Relaxed structures: WS2

Shear strain was applied to WS2 between [1-100] and [11-20]. The strain is the decrease of the right angle between them, in hundredths of a radian. Only the atoms relaxed in the strained cells.

WS2 (R3m), +1.5% shear strain between [1-100] and [11-20], relaxed in HSE06+D3 (VASP):
3
Lattice="2.735 1.5927 0 -2.7114 1.5518 0 0.8959 -1.5654 6.3078" pbc="T T T"
W 2.735 1.59 0.013
S -0.896 1.567 1.569
S 0 0.001 4.765

WS2 (R3m), +1.5% shear strain between [1-100] and [11-20], relaxed in LDA (SIESTA):
3
Lattice="2.7274 1.5882 0 -2.7039 1.5475 0 0.8935 -1.5611 5.9505" pbc="T T T"
W 2.727 1.585 0.012
S -0.893 1.563 1.579
S 0 0.001 4.396

WS2 (R3m), +3% shear strain between [1-100] and [11-20], relaxed in HSE06+D3 (VASP):
3
Lattice="2.7468 1.6131 0 -2.6996 1.5314 0 0.8841 -1.5586 6.3078" pbc="T T T"
W 0.047 3.138 0.013
S -0.884 1.562 1.569
S 0 0.003 4.765

WS2 (R3m), +3% shear strain between [1-100] and [11-20], relaxed in LDA (SIESTA):
3
Lattice="2.7392 1.6086 0 -2.6921 1.5271 0 0.8817 -1.5543 5.9505" pbc="T T T"
W 0.047 3.129 0.012
S -0.882 1.558 1.579
S 0 0.003 4.396

WS2 (R3m), +4.5% shear strain between [1-100] and [11-20], relaxed in HSE06+D3 (VASP):
3
Lattice="2.7586 1.6335 0 -2.6878 1.511 0 0.8724 -1.5518 6.3078" pbc="T T T"
W 0.071 3.135 0.013
S -0.873 1.557 1.569
S 0 0.004 4.765

WS2 (R3m), +4.5% shear strain between [1-100] and [11-20], relaxed in LDA (SIESTA):
3
Lattice="2.7509 1.629 0 -2.6804 1.5068 0 0.8699 -1.5475 5.9505" pbc="T T T"
W 0.071 3.126 0.012
S -0.87 1.554 1.579
S 0 0.004 4.396
